Crystal record: CaLa2VO6 (R-3)

The starting structure is Materials Project mp-1385417.

Method
VASP relaxed the atoms and the lattice in PBE+U, with PBE PAW potentials (O, Ca_pv, V_pv, La), a 520 eV cutoff, Gaussian smearing of 0.05 eV, U = 3.25 eV on V d and 5×5×5 k-points along the computed cell's own vectors. r2SCAN was run once at that geometry, with no U, from the same starting spins. The spins are collinear and spin–orbit coupling is left out, so no moment has an orbital part. An atom's moment is the part within a sphere round it, so the atoms' moments needn't add up to the cell's. In a test, such moments on V to Ni lay typically 0.2 to 0.4 μB from measured ordered moments. In a test, a search of spin orders like the one below ended with antiparallel spins for three in four known antiferromagnets, and with parallel ones for seven in eight ferromagnets.

Computing times, on virtual CPUs of a shared Intel Xeon server
Method | k-points | Work | Runs | Total CPU time
PBE+U (VASP) | 5×5×5 | 1 cell of 10 atoms, relaxed | 7 | 5.6 h
r2SCAN (VASP) | 5×5×5 | 1 cell of 10 atoms, fixed geometry | 1 | 9.8 min
A total includes any relaxation, mostly from another method's geometry, and further runs for band edges, spin states, other properties or references, whose cells and meshes can differ.

The PBE+U formation energy is against the pure elements, each relaxed by the same method but with no U on V. It includes the fitted corrections of Wang et al. (2021) that the Materials Project uses: −0.687 eV for each O and −1.700 eV for each V. In a test on known compounds, such values lay typically 0.05 eV per atom from measured enthalpies, and over 0.18 in one case of ten. It doesn't show whether the crystal is stable against other compounds.

Structure
The crystal is trigonal (R-3). Its 10-atom cell in fractional coordinates:
a, b, c = 5.688, 5.688, 5.688 Å; α, β, γ = 62.41°, 62.41°, 62.41°
O 0.7862 0.33 0.1306
O 0.1306 0.7862 0.33
O 0.33 0.1306 0.7862
O 0.2138 0.67 0.8694
O 0.67 0.8694 0.2138
O 0.8694 0.2138 0.67
Ca 0.5 0.5 0.5
V 0 0 0
La 0.7619 0.7619 0.7619
La 0.2381 0.2381 0.2381

Spin moments in μB, in the same order of atoms:
PBE+U: −0.01 −0.01 −0.01 −0.01 −0.01 −0.01 0.00 0.97 0.00 0.00
r2SCAN: −0.01 −0.01 −0.01 −0.01 −0.01 −0.01 0.00 0.95 0.01 0.01

Results
Net spin moment of the 10-atom cell: PBE+U gives 1.00 μB, r2SCAN gives 1.00 μB
Formation energy: PBE+U gives −3.387 eV/atom
Volume: PBE+U gives 13.71 Å³ per atom

In PBE+U the state given has parallel spins, and a gap at the computed k-points. Its spins started with sizes of 3 μB on V. The crystal was first relaxed from a start with parallel spins, and two other patterns of signs were then tried at that geometry. The first state is the one given. The nearest other had antiparallel spins that cancel, and lay within 1 meV per atom of V of it, above or below. So small a difference leaves the true order open. The relaxation kept the symmetry of the atoms and their starting spins. Any distortions of under 0.02 Å were then averaged out.